Relaxed structures: SnGe3

Hydrostatic pressure was applied to SnGe3. The atoms and the lattice relaxed at each pressure.

SnGe3 (R3m), relaxed in r2SCAN (VASP):
{"group": "R3m", "cell": {"a": 4.179, "c": 40.974}, "sites": [["Ge", "3a", 0, 0, 0.183], ["Ge", "3a", 0, 0, 0.4374], ["Ge", "3a", 0, 0, 0.4976], ["Ge", "3a", 0, 0, 0.6921], ["Ge", "3a", 0, 0, 0.7521], ["Ge", "3a", 0, 0, 0.9378], ["Sn", "3a", 0, 0, 0.0022], ["Sn", "3a", 0, 0, 0.2478]]}

SnGe3 (R3m), relaxed in PBEsol (VASP):
{"group": "R3m", "cell": {"a": 4.17, "c": 40.956}, "sites": [["Ge", "3a", 0, 0, 0.1829], ["Ge", "3a", 0, 0, 0.4374], ["Ge", "3a", 0, 0, 0.4976], ["Ge", "3a", 0, 0, 0.6923], ["Ge", "3a", 0, 0, 0.7522], ["Ge", "3a", 0, 0, 0.9379], ["Sn", "3a", 0, 0, 0.0021], ["Sn", "3a", 0, 0, 0.2476]]}

SnGe3 (R3m), at 0.5 GPa, relaxed in r2SCAN (VASP):
{"group": "R3m", "cell": {"a": 4.168, "c": 40.867}, "sites": [["Ge", "3a", 0, 0, 0.183], ["Ge", "3a", 0, 0, 0.4374], ["Ge", "3a", 0, 0, 0.4976], ["Ge", "3a", 0, 0, 0.6922], ["Ge", "3a", 0, 0, 0.7521], ["Ge", "3a", 0, 0, 0.9378], ["Sn", "3a", 0, 0, 0.0022], ["Sn", "3a", 0, 0, 0.2477]]}

SnGe3 (R3m), at 0.5 GPa, relaxed in PBEsol (VASP):
{"group": "R3m", "cell": {"a": 4.158, "c": 40.841}, "sites": [["Ge", "3a", 0, 0, 0.1829], ["Ge", "3a", 0, 0, 0.4374], ["Ge", "3a", 0, 0, 0.4976], ["Ge", "3a", 0, 0, 0.6923], ["Ge", "3a", 0, 0, 0.7522], ["Ge", "3a", 0, 0, 0.9379], ["Sn", "3a", 0, 0, 0.0021], ["Sn", "3a", 0, 0, 0.2476]]}

SnGe3 (R3m), at 1 GPa, relaxed in r2SCAN (VASP):
{"group": "R3m", "cell": {"a": 4.157, "c": 40.764}, "sites": [["Ge", "3a", 0, 0, 0.1829], ["Ge", "3a", 0, 0, 0.4374], ["Ge", "3a", 0, 0, 0.4976], ["Ge", "3a", 0, 0, 0.6922], ["Ge", "3a", 0, 0, 0.7522], ["Ge", "3a", 0, 0, 0.9378], ["Sn", "3a", 0, 0, 0.0022], ["Sn", "3a", 0, 0, 0.2477]]}

SnGe3 (R3m), at 1 GPa, relaxed in PBEsol (VASP):
{"group": "R3m", "cell": {"a": 4.147, "c": 40.731}, "sites": [["Ge", "3a", 0, 0, 0.1829], ["Ge", "3a", 0, 0, 0.4374], ["Ge", "3a", 0, 0, 0.4977], ["Ge", "3a", 0, 0, 0.6923], ["Ge", "3a", 0, 0, 0.7523], ["Ge", "3a", 0, 0, 0.9379], ["Sn", "3a", 0, 0, 0.0021], ["Sn", "3a", 0, 0, 0.2475]]}

SnGe3 (R3m), at 1.5 GPa, relaxed in r2SCAN (VASP):
{"group": "R3m", "cell": {"a": 4.147, "c": 40.666}, "sites": [["Ge", "3a", 0, 0, 0.1829], ["Ge", "3a", 0, 0, 0.4374], ["Ge", "3a", 0, 0, 0.4976], ["Ge", "3a", 0, 0, 0.6922], ["Ge", "3a", 0, 0, 0.7522], ["Ge", "3a", 0, 0, 0.9378], ["Sn", "3a", 0, 0, 0.0021], ["Sn", "3a", 0, 0, 0.2477]]}

SnGe3 (R3m), at 1.5 GPa, relaxed in PBEsol (VASP):
{"group": "R3m", "cell": {"a": 4.136, "c": 40.625}, "sites": [["Ge", "3a", 0, 0, 0.1829], ["Ge", "3a", 0, 0, 0.4374], ["Ge", "3a", 0, 0, 0.4977], ["Ge", "3a", 0, 0, 0.6923], ["Ge", "3a", 0, 0, 0.7523], ["Ge", "3a", 0, 0, 0.9379], ["Sn", "3a", 0, 0, 0.0021], ["Sn", "3a", 0, 0, 0.2475]]}
